Computed properties of W2SiGe (P2/m)

This crystal was built from Ti2SiGe (Pm; itself made from TiSi by substitution) by replacing Ti by W.

How was it computed?
We optimised the atoms and lattice with plane-wave r2SCAN in our DFT code, keeping the symmetry. For comparison we relaxed it with the hybrid HSE06 (our DFT code).

Computing times, on virtual CPUs of a shared AMD EPYC server
Method | k-points | One run
r2SCAN (our DFT code) | 13×10×7 | 59 s on 1 CPU
r2SCAN (VASP) | 13×10×7 | not given
r2SCAN+SOC (our DFT code) | 13×10×7 | 77 s on 2 CPUs
HSE06 (our DFT code) | 11×8×6 | 95 s on 2 CPUs
One run is the wall time to compute the 4-atom cell from scratch, at fixed geometry with those k-points, plus any analysis of its bands, orbitals and charges, which differs between methods.

A machine-learned potential finds that this structure, once disturbed, distorts and gains at least 161 meV per atom. The plasma energy is the unscreened one, from the bands' slopes on the Fermi surface, which was sampled on a fine grid of its own, and not on the k-mesh. It is not the plasmon's energy, which is shifted by transitions between bands. Among metals that have been measured, Drude fits to optical data mostly come within 10% of such values for simple and noble metals. They are up to about 40% lower for transition metals and their compounds, and lower still for strongly correlated ones. The mean over directions is a root mean square. Spin-orbit coupling can matter with W: in tests on metals with 5d elements, it lowered the plasma energy by 5% typically and 17% at most. The product ρλ of resistivity and mean free path follows from the Fermi surface alone, which was sampled on a fine grid of its own, and not on the k-mesh. It assumes one mean free path λ for all electrons, and gives neither ρ nor λ by itself. The smaller it is, the less resistivity a thin film's or wire's surfaces add. As a guide to real films it is rough: among metals that have been measured, fits to resistivity against thickness match it for some, and are larger for most, at times tenfold. The mean over directions is a harmonic one. Spin-orbit coupling can matter with W: in tests on W and Pt, it raised ρλ by 10 to 25%. HSE06 tends to make a metal's bands too wide and its moments too large, so a GGA is often nearer to measurement.

Where are the atoms?
The crystal is monoclinic (P2/m). Its primitive cell in extended XYZ format, in Å:
4
Lattice="2.7999 0 -0.2302 0 3.971 0 -1.3916 0 5.4858" pbc="T T T"
Si 0.875 1.985 1.407
W 2.63 0 -0.025
W 1.919 0 2.609
Ge 0.179 1.985 4.15

What is known of its stability?
At 0 K, PBEsol in our DFT code finds it unstable, with imaginary vibration at the zone centre (down to 126i cm⁻¹). In r2SCAN it is unstable against its elements.

What does the calculation predict?
Formation energy (eV/atom): r2SCAN gives 0.423, HSE06 gives 0.420
Volume per atom (Å³): r2SCAN gives 14.93, HSE06 gives 14.84
Drude plasma energy (mean over directions), in eV: r2SCAN gives 7.98
Resistivity times mean free path, ρλ (mean over directions), in 10⁻¹⁶ Ω m²: r2SCAN gives 6.21

It has no band gap in r2SCAN, and the states at the Fermi level are mainly W d. It has none in HSE06 either. N12 in the program VASP disagrees on the formation energy, giving 0.150 eV/atom. Local-orbital vdW-DF2 in the program SIESTA disagrees on the volume per atom, giving 16.75 Å³.